Relaxed structures: TaNbBi2

Films of TaNbBi2 with (010) faces were cut to different thicknesses. Each has the bulk's composition, and bare surfaces. Indices refer to the conventional cell of the ordered crystal (Imm2). On the tetragonal axes of the simpler crystal in which Nb and Ta aren't told apart, (010) is of the type {100}. The in-plane lattice was held at the bulk's, and all atoms relaxed.

The (010) surface of TaNbBi2 (Imm2), 3.9 Å film, relaxed in PBE (GPAW):
8
Lattice="12.5902 0 0 0 3.8008 0 0 0 14.9407" pbc="T T F"
Bi 7.92 0 4.722
Nb 9.187 1.9 6.72
Ta 7.267 0 7.411
Bi 11.316 0 7.397
Ta 0.972 1.9 7.53
Bi 5.02 1.9 7.544
Nb 2.892 0 8.221
Bi 1.625 1.9 10.219

The (010) surface of TaNbBi2 (Imm2), 5.8 Å film, relaxed in PBE (GPAW):
12
Lattice="12.5902 0 0 0 3.8008 0 0 0 16.8815" pbc="T T F"
Bi 5.399 1.9 5.971
Nb 2.868 0 6.248
Ta 0.814 1.9 6.796
Bi 8.837 0 6.863
Ta 5.155 0 8.441
Bi 11.817 0 8.441
Bi 2.998 1.9 8.441
Nb 7.198 1.9 8.441
Bi 8.837 0 10.019
Ta 0.814 1.9 10.085
Nb 2.868 0 10.634
Bi 5.399 1.9 10.911

The (010) surface of TaNbBi2 (Imm2), 7.8 Å film, relaxed in PBE (GPAW):
16
Lattice="12.5902 0 0 0 3.8008 0 0 0 18.8222" pbc="T T F"
Bi 9.31 0 5.157
Bi 12.322 0 6.241
Ta 1.886 1.9 7.141
Bi 7.11 0 7.332
Nb 9.822 1.9 7.36
Ta 12.371 1.9 8.648
Bi 4.136 1.9 8.916
Nb 1.834 0 9.212
Nb 8.129 1.9 9.61
Bi 10.431 0 9.907
Ta 6.076 0 10.174
Nb 3.527 0 11.462
Bi 0.815 1.9 11.491
Ta 8.181 0 11.681
Bi 6.027 1.9 12.581
Bi 3.014 1.9 13.665
